Crystal record: CrFeBr6 (R3)

The starting structure is that of CrBr3 (R-3), with half of the Cr replaced by Fe in one ordered arrangement.

How was it computed?
VASP relaxed the cell in rev-vdW-DF2, with PBE PAW potentials (Cr_pv, Fe, Br), a 500 eV cutoff, Gaussian smearing of 0.02 eV.

Computing times, on virtual CPUs of a shared server
Method | k-points | One run
rev-vdW-DF2 (VASP) | 5×5×5 | 4.5 min on 8 CPUs
One run is the wall time to compute the 8-atom cell from scratch, at fixed geometry with those k-points, plus any analysis of its bands, orbitals and charges, which differs between methods.

The formation energy's elemental references include the Br2 molecule. Bulk CrFeBr6 was computed with parallel spins. At its relaxed geometry under rev-vdW-DF2, one antiparallel start ends about 65 meV per magnetic atom lower, so the moment, gap and stability given are not the ground state's.

What does the calculation predict?
Property | rev-vdW-DF2
Band gap (eV) | 0.07
Formation energy (eV/atom) | −0.835
Spin moment per atom (μB) | 1.00
Volume per atom (Å³) | 26.67

The rev-vdW-DF2 gap is so narrow that the bands may be crossed or inverted.

Where are the atoms?
data_CrFeBr6
_symmetry_space_group_name_H-M 'R3'
_symmetry_Int_Tables_number 146
_cell_length_a 6.363
_cell_length_b 6.363
_cell_length_c 18.255
_cell_angle_alpha 90
_cell_angle_beta 90
_cell_angle_gamma 120
loop_
_atom_site_label
_atom_site_fract_x
_atom_site_fract_y
_atom_site_fract_z
Cr1 0 0 0.8336
Fe1 0 0 0.1661
Br1 0.3399 0.0198 0.0872
Br2 0.3382 0.3179 0.2462

Cr has 6 Br at 2.50 Å; Fe has 6 Br at 2.55 Å.